Computed properties of Fe7Co4Ni3 (P4/mmm)

The starting structure is that of CoFe (Pm-3m), with 3/7 of the Co replaced by Ni in one ordered arrangement.

How was it computed?
PBE: plane-wave DFT, gave the structure
r2SCAN: meta-GGA DFT, at the PBE geometry

Computing times, on virtual CPUs of a shared Intel Xeon (Granite Rapids) server
Method | k-points | One run
PBE | 12×12×2 | 51 s on 16 CPUs
r2SCAN | 12×12×2 | 3.1 min on 4 CPUs
One run is the wall time to compute the 14-atom cell from scratch, at fixed geometry with those k-points, plus any analysis of its bands, orbitals and charges, which differs between methods.

The density of states is a broadened average over interpolated bands, and can be 20% or more from the value at the Fermi level itself. The spins were started parallel, and another order may lie lower. The k-mesh alone can make changes of about 3% in the density of states, so its trend here is hardly resolved.

Where are the atoms?
The crystal is tetragonal (P4/mmm). Its primitive cell in fractional coordinates:
a, b, c = 2.697, 2.697, 22.159 Å; α, β, γ = 90°, 90°, 90°
Fe 0 0 0.7231
Fe 0 0 0.8619
Fe 0 0 0
Fe 0 0 0.1381
Fe 0 0 0.2769
Fe 0 0 0.4256
Fe 0 0 0.5744
Co 0.5 0.5 0.7937
Co 0.5 0.5 0.9307
Co 0.5 0.5 0.0693
Co 0.5 0.5 0.2063
Ni 0.5 0.5 0.3504
Ni 0.5 0.5 0.5
Ni 0.5 0.5 0.6496

What does the calculation predict?
Method | Formation energy (eV/atom) | Density of states within 0.4 eV of E_F (states/eV per atom)
PBE | −0.006 | 0.94
r2SCAN | n/a | 0.61

The machine-learned potential MACE-MPA-0 has no result, as it relaxes the crystal to another structure. The force field MEAM has no result, as it relaxes the crystal to another structure.